Relaxed structures: Pd3Mg

In Pd3Mg, every Pd atom was replaced by Li, Ni or Pt. Each began in the structure of Pd3Mg, and the atoms and the lattice relaxed within its symmetry.

Pd3Mg (I4/mmm), relaxed in r2SCAN (VASP):
{"group": "I4/mmm", "cell": {"a": 3.965, "c": 7.766}, "sites": [["Mg", "2b", 0, 0, 0.5], ["Pd", "2a", 0, 0, 0], ["Pd", "4d", 0, 0.5, 0.25]]}

Li3Mg (I4/mmm), relaxed in r2SCAN (VASP):
{"group": "I4/mmm", "cell": {"a": 4.274, "c": 8.779}, "sites": [["Li", "2a", 0, 0, 0], ["Li", "4d", 0, 0.5, 0.25], ["Mg", "2b", 0, 0, 0.5]]}

Li3Mg (I4/mmm), relaxed in PBEsol (VASP):
{"group": "I4/mmm", "cell": {"a": 4.296, "c": 8.636}, "sites": [["Li", "2a", 0, 0, 0], ["Li", "4d", 0, 0.5, 0.25], ["Mg", "2b", 0, 0, 0.5]]}

Ni3Mg (I4/mmm), spin-polarized, relaxed in r2SCAN (VASP):
{"group": "I4/mmm", "cell": {"a": 3.66, "c": 7.052}, "sites": [["Mg", "2b", 0, 0, 0.5], ["Ni", "2a", 0, 0, 0], ["Ni", "4d", 0, 0.5, 0.25]]}

Ni3Mg (I4/mmm), spin-polarized, relaxed in PBEsol (VASP):
{"group": "I4/mmm", "cell": {"a": 3.639, "c": 7.063}, "sites": [["Mg", "2b", 0, 0, 0.5], ["Ni", "2a", 0, 0, 0], ["Ni", "4d", 0, 0.5, 0.25]]}

Pt3Mg (I4/mmm), relaxed in PBEsol (VASP):
{"group": "I4/mmm", "cell": {"a": 3.929, "c": 7.836}, "sites": [["Mg", "2b", 0, 0, 0.5], ["Pt", "2a", 0, 0, 0], ["Pt", "4d", 0, 0.5, 0.25]]}

Ni3Mg (I4/mmm), held on the lattice of Pd3Mg, spin-polarized, relaxed in r2SCAN (VASP):
{"group": "I4/mmm", "cell": {"a": 3.966, "c": 7.765}, "sites": [["Mg", "2b", 0, 0, 0.5], ["Ni", "2a", 0, 0, 0], ["Ni", "4d", 0, 0.5, 0.25]]}

Ni3Mg (I4/mmm), held on the lattice of Pd3Mg, spin-polarized, relaxed in PBEsol (VASP):
{"group": "I4/mmm", "cell": {"a": 3.94, "c": 7.704}, "sites": [["Mg", "2b", 0, 0, 0.5], ["Ni", "2a", 0, 0, 0], ["Ni", "4d", 0, 0.5, 0.25]]}
